Relaxed structures: SnPb3O4

Sheets with different numbers of (001) layers were taken from layered SnPb3O4, stacked as in the bulk. Each sheet stands free in vacuum, and its atoms and in-plane lattice relaxed.

SnPb3O4 (I4mm), relaxed in r2SCAN+rVV10 (VASP):
{"group": "I4mm", "cell": {"a": 5.556, "c": 9.861}, "sites": [["O", "8c", 0.2439, 0.2439, 0.7465], ["Pb", "2a", 0, 0, 0.128], ["Pb", "4b", 0, 0.5, 0.3724], ["Sn", "2a", 0, 0, 0.6413]]}

A sheet of SnPb3O4 (I4mm), 1 layer, relaxed in r2SCAN+rVV10 (VASP):
8
Lattice="5.4935 0 0 0 5.4935 0 0 0 15.4293" pbc="T T F"
Pb 4.12 1.373 6.5
Pb 1.373 4.12 6.5
O 0.026 0.026 7.73
O 2.721 0.026 7.73
O 0.026 2.721 7.73
O 2.721 2.721 7.73
Sn 1.373 1.373 8.824
Pb 4.12 4.12 8.98

A sheet of SnPb3O4 (I4mm), 2 layers, relaxed in r2SCAN+rVV10 (VASP):
16
Lattice="5.5198 0 0 0 5.5198 0 0 0 20.4312" pbc="T T F"
Pb 4.14 1.38 6.478
Pb 1.38 4.14 6.478
O 0.028 0.028 7.698
O 2.732 0.028 7.698
O 0.028 2.732 7.698
O 2.732 2.732 7.698
Sn 1.38 1.38 8.778
Pb 4.14 4.14 8.934
Pb 4.14 1.38 11.546
Pb 1.38 4.14 11.546
O 2.789 2.789 12.765
O 5.491 2.789 12.765
O 2.789 5.491 12.765
O 5.491 5.491 12.765
Sn 4.14 4.14 13.853
Pb 1.38 1.38 14
